Relaxed structures: Sn5Si3

The amount of C in Sn5Si3 was varied, by putting it in place of one Sn atom (site 5 of 5) in cells of 32, 16 and 8 atoms. In each cell the atoms and the lattice relaxed.

Sn5Si3 (Cm), relaxed in r2SCAN (VASP):
{"group": "Cm", "cell": {"a": 16.14, "b": 4.328, "c": 7.509, "beta": 117.59}, "sites": [["Si", "2a", 0.2142, 0, 0.5482], ["Si", "2a", 0.2231, 0.5, 0.0562], ["Si", "2a", 0.4691, 0, 0.1326], ["Sn", "2a", 0.031, 0, 0.3512], ["Sn", "2a", 0.0407, 0.5, 0.8877], ["Sn", "2a", 0.2721, 0.5, 0.4413], ["Sn", "2a", 0.2826, 0, 0.9461], ["Sn", "2a", 0.4672, 0.5, 0.6366]]}

Sn5Si3 (Cm), relaxed in PBEsol (VASP):
{"group": "Cm", "cell": {"a": 16.059, "b": 4.315, "c": 7.487, "beta": 117.64}, "sites": [["Si", "2a", 0.214, 0, 0.5482], ["Si", "2a", 0.224, 0.5, 0.0568], ["Si", "2a", 0.4691, 0, 0.1323], ["Sn", "2a", 0.0304, 0, 0.3508], ["Sn", "2a", 0.0413, 0.5, 0.8884], ["Sn", "2a", 0.2716, 0.5, 0.4411], ["Sn", "2a", 0.2827, 0, 0.9455], ["Sn", "2a", 0.4669, 0.5, 0.6368]]}

Sn5Si3 (Cm), relaxed in LAK (VASP):
{"group": "Cm", "cell": {"a": 16.42, "b": 4.399, "c": 7.634, "beta": 117.57}, "sites": [["Si", "2a", 0.2142, 0, 0.5478], ["Si", "2a", 0.2227, 0.5, 0.0564], ["Si", "2a", 0.4692, 0, 0.1325], ["Sn", "2a", 0.0312, 0, 0.3509], ["Sn", "2a", 0.0405, 0.5, 0.8876], ["Sn", "2a", 0.2723, 0.5, 0.4417], ["Sn", "2a", 0.2825, 0, 0.9465], ["Sn", "2a", 0.4675, 0.5, 0.6366]]}

Sn5Si3 (Cm), relaxed in LDA (CP2K):
{"group": "Cm", "cell": {"a": 15.842, "b": 4.253, "c": 7.369, "beta": 117.6}, "sites": [["Si", "2a", 0.2146, 0, 0.5484], ["Si", "2a", 0.2227, 0.5, 0.0555], ["Si", "2a", 0.4691, 0, 0.1331], ["Sn", "2a", 0.031, 0, 0.3525], ["Sn", "2a", 0.0397, 0.5, 0.8856], ["Sn", "2a", 0.2729, 0.5, 0.4418], ["Sn", "2a", 0.2826, 0, 0.9462], ["Sn", "2a", 0.4674, 0.5, 0.6369]]}

C substituting for Sn (site 5 of 5) in Sn5Si3 (Cm), 5% C, relaxed in r2SCAN (VASP):
32
Lattice="4.2632 7.4055 0.0002 -4.2632 7.4055 0.0002 4.2632 0.0004 14.0535" pbc="T T T"
Sn 0 2.712 0.314
Sn -1.829 6.092 0.377
Sn 1.829 6.092 0.377
Sn 0 9.784 0.392
Si 0 2.55 2.961
Si -2.069 6.129 3.008
Si 2.069 6.129 3.008
Si 0 9.869 2.975
Sn -2.143 8.632 3.739
Sn 2.143 8.632 3.739
Sn 0 12.334 3.851
Sn 0 4.934 4.065
Sn 2.163 1.223 6.538
Si 4.263 4.934 6.511
Sn 2.1 8.629 6.538
Si 0 4.94 6.694
Sn 2.184 6.064 7.559
Sn 0 10.04 7.642
Sn 4.263 9.952 7.568
Sn 2.079 13.469 7.56
Si 4.263 9.872 10.137
Si 2.202 6.149 10.179
Si 6.324 6.149 10.179
Si 4.263 2.534 10.261
Sn 4.263 12.36 10.852
Sn 2.138 8.631 11.009
Sn 6.388 8.631 11.009
Sn 4.263 4.947 11.342
C 4.263 4.948 13.632
Si 2.13 8.617 13.621
Si 6.396 8.617 13.621
Sn 4.263 12.39 13.605

C substituting for Sn (site 5 of 5) in Sn5Si3 (Cm), 5% C, relaxed in PBEsol (VASP):
32
Lattice="4.2469 7.3829 0.0003 -4.2469 7.3829 0.0003 4.2469 0.0005 13.9775" pbc="T T T"
Sn 0 2.718 0.308
Sn -1.807 6.07 0.372
Sn 1.807 6.07 0.372
Sn 0 9.76 0.372
Si 0 2.552 2.945
Si 0 9.84 2.949
Si -2.056 6.106 2.99
Si 2.056 6.106 2.99
Sn -2.137 8.605 3.703
Sn 2.137 8.605 3.703
Sn 0 12.297 3.813
Sn 0 4.921 4.063
Sn 2.163 1.214 6.494
Si 4.247 4.921 6.457
Sn 2.084 8.597 6.494
Si 0 4.923 6.678
Sn 2.183 6.044 7.523
Sn 4.247 9.91 7.529
Sn 2.064 13.426 7.523
Sn 0 10.019 7.604
Si 2.202 6.129 10.132
Si 6.292 6.129 10.132
Si 4.247 9.836 10.092
Si 4.247 2.529 10.213
Sn 4.247 12.323 10.784
Sn 2.127 8.602 10.955
Sn 6.367 8.602 10.955
Sn 4.247 4.929 11.293
Sn 4.247 12.368 13.533
C 4.247 4.929 13.56
Si 2.113 8.589 13.559
Si 6.381 8.589 13.559

C substituting for Sn (site 5 of 5) in Sn5Si3 (Cm), 5% C, relaxed in LDA (CP2K):
32
Lattice="4.1899 7.2702 -0.0004 -4.1899 7.2702 -0.0004 4.1899 -0.0008 13.7942" pbc="T T T"
Sn 0 2.671 0.311
Sn -1.8 5.974 0.366
Sn 1.8 5.974 0.366
Sn 0 9.613 0.381
Si 0 2.504 2.91
Si -2.033 6.016 2.95
Si 2.033 6.016 2.95
Si 0 9.687 2.922
Sn -2.107 8.474 3.68
Sn 2.107 8.474 3.68
Sn 0 12.11 3.775
Sn 0 4.846 3.994
Sn 2.123 1.202 6.421
Si 4.19 4.844 6.385
Sn 2.067 8.472 6.421
Si 0 4.852 6.577
Sn 2.149 5.96 7.415
Sn 4.19 9.758 7.418
Sn 2.041 13.23 7.415
Sn 0 9.844 7.482
Si 4.19 9.687 9.949
Si 2.167 6.034 9.993
Si 6.213 6.034 9.993
Si 4.19 2.487 10.064
Sn 4.19 12.133 10.657
Sn 2.099 8.473 10.805
Sn 6.281 8.473 10.805
Sn 4.19 4.853 11.135
C 4.19 4.858 13.379
Si 2.09 8.46 13.373
Si 6.29 8.46 13.373
Sn 4.19 12.161 13.352

C substituting for Sn (site 5 of 5) in Sn5Si3 (Cm), 10% C, relaxed in r2SCAN (VASP):
16
Lattice="-2.1187 -3.6343 6.9224 2.0818 3.6306 6.9091 -4.2242 7.2787 0.0093" pbc="T T T"
Si -2.072 6.021 2.895
Si -0.089 2.458 2.992
Sn -4.213 4.891 3.857
Sn -2.105 1.218 4.191
Sn -2.178 8.476 6.447
C -2.108 1.222 6.499
Si -0.012 4.823 6.515
Si -4.206 4.882 6.483
Sn -3.954 2.352 7.219
Sn -2.13 -0.986 7.275
Sn -0.305 2.363 7.359
Sn -2.081 5.945 7.463
Si -0.08 2.455 9.998
Si -2.103 6.038 10.048
Sn -4.299 4.832 10.609
Sn -2.154 1.212 10.875

C substituting for Sn (site 5 of 5) in Sn5Si3 (Cm), 10% C, relaxed in PBEsol (VASP):
16
Lattice="-2.112 -3.6178 6.8872 2.0683 3.6165 6.8731 -4.2132 7.2533 0.0126" pbc="T T T"
Si -2.069 5.994 2.864
Si -0.105 2.453 2.971
Sn -4.203 4.887 3.841
Sn -2.099 1.215 4.18
Sn -2.184 8.437 6.411
C -2.102 1.217 6.465
Si -0.006 4.8 6.492
Si -4.192 4.874 6.46
Sn -2.119 -0.967 7.231
Sn -3.938 2.342 7.162
Sn -0.315 2.345 7.322
Sn -2.066 5.92 7.446
Si -0.091 2.451 9.948
Si -2.106 6.021 10.022
Sn -4.305 4.814 10.541
Sn -2.157 1.212 10.826

C substituting for Sn (site 5 of 5) in Sn5Si3 (Cm), 10% C, relaxed in LDA (CP2K):
16
Lattice="-2.0794 -3.5692 6.7985 2.0429 3.5666 6.786 -4.1499 7.1519 0.0097" pbc="T T T"
Si -2.036 5.915 2.843
Si -0.091 2.414 2.938
Sn -4.141 4.808 3.789
Sn -2.069 1.197 4.12
Sn -2.14 8.326 6.334
C -2.072 1.202 6.383
Si -0.009 4.737 6.401
Si -4.134 4.797 6.371
Sn -2.09 -0.961 7.144
Sn -3.887 2.307 7.088
Sn -0.296 2.315 7.221
Sn -2.043 5.849 7.326
Si -0.08 2.415 9.814
Si -2.066 5.934 9.871
Sn -4.225 4.749 10.428
Sn -2.115 1.191 10.682

C substituting for Sn (site 5 of 5) in Sn5Si3 (Cm), 20% C, relaxed in r2SCAN (VASP):
8
Lattice="-4.0716 0 0 0 7.0635 0.0186 2.0358 3.5141 -6.7234" pbc="T T T"
Sn 0 9.207 -6.47
Sn -2.036 6.06 -6.316
Si 0 2.369 -3.884
Si -2.036 5.873 -3.702
Sn -2.036 8.269 -2.927
Sn 0 4.674 -2.694
Si -2.036 1.196 -0.409
C 0 4.663 -0.417

C substituting for Sn (site 5 of 5) in Sn5Si3 (Cm), 20% C, relaxed in PBEsol (VASP):
8
Lattice="-4.0548 0 0 0 7.0275 0.0231 2.0274 3.4918 -6.6972" pbc="T T T"
Sn 0 9.128 -6.461
Sn -2.027 6.031 -6.287
Si 0 2.365 -3.888
Si -2.027 5.85 -3.682
Sn -2.027 8.241 -2.899
Sn 0 4.649 -2.673
Si -2.027 1.177 -0.39
C 0 4.636 -0.416

C substituting for Sn (site 5 of 5) in Sn5Si3 (Cm), 20% C, relaxed in LAK (VASP):
8
Lattice="-4.1366 0 0 0 7.1653 0.0201 2.0683 3.5635 -6.8137" pbc="T T T"
Sn 0 9.355 -6.543
Sn -2.068 6.142 -6.405
Si 0 2.393 -3.922
Si -2.068 5.952 -3.75
Sn -2.068 8.379 -2.97
Sn 0 4.743 -2.738
Si -2.068 1.222 -0.421
C 0 4.729 -0.425

C substituting for Sn (site 5 of 5) in Sn5Si3 (Cm), 20% C, relaxed in LDA (CP2K):
8
Lattice="-3.9988 0 0 0 6.9398 0.0198 1.9994 3.4511 -6.6097" pbc="T T T"
Sn 0 9.038 -6.36
Sn -1.999 5.952 -6.209
Si 0 2.333 -3.822
Si -1.999 5.771 -3.639
Sn -1.999 8.126 -2.876
Sn 0 4.595 -2.645
Si -1.999 1.17 -0.4
C 0 4.577 -0.41
